Hf2Zr2SnS10 (R-3m)

This crystal was derived from Hf2Zr2TiO10 (R-3m; itself made from ZrO2 by substitution) by replacing Ti by Sn, then replacing O by S.

PBEsol: plane-wave DFT, gave the structure
MACE-MPA-0: machine-learned potential, relaxed for itself

Computing times, on virtual CPUs of a shared Intel Xeon (Granite Rapids) server
Method | k-points | One run
PBEsol | 8×8×8 | 3.3 min on 2 CPUs
MACE-MPA-0 | n/a | 1.4 s on 1 CPU
One run is the wall time to compute the 15-atom cell from scratch, at fixed geometry with those k-points, plus any analysis of its bands, orbitals and charges, which differs between methods.

An atom moved by 0.9 Å as the cell relaxed, so its bonds may not be those that it was built with. A machine-learned potential finds that this structure, once disturbed, distorts and gains at least 181 meV per atom. The density of states is a broadened average over interpolated bands, and can be 20% or more from the value at the Fermi level itself. The formation energy's elemental references include the S8 molecule.

Property | Method and value
Formation energy (eV/atom) | PBEsol gives −1.124, MACE-MPA-0 gives −1.072
Volume per atom (Å³) | PBEsol gives 19.98, MACE-MPA-0 gives 20.06
Bulk modulus (GPa) | MACE-MPA-0 gives 54
Density of states within 0.4 eV of E_F (states/eV per atom) | PBEsol gives 0.28

It has no band gap in PBEsol, and the states at the Fermi level are mainly S p.

At 0 K, MACE-MPA-0 finds it unstable, with imaginary vibration in a supercell of 60 atoms (down to 42i cm⁻¹).

The crystal is trigonal (R-3m). Its primitive cell in extended XYZ format, in Å:
15
Lattice="2.2911 3.9684 0 -2.2911 3.9684 0 0 -2.6456 16.4839" pbc="T T T"
S 0 2.646 11.653
S 0 5.291 9.403
S 0 0 7.081
S 0 2.646 4.831
S 0 5.291 4.122
S 0 0 2.012
S 0 2.646 1.027
S 0 2.646 15.457
S 0 5.291 14.472
S 0 0 12.361
Sn 0 2.646 8.242
Zr 0 5.291 1.54
Zr 0 0 14.943
Hf 0 5.291 11.839
Hf 0 0 4.645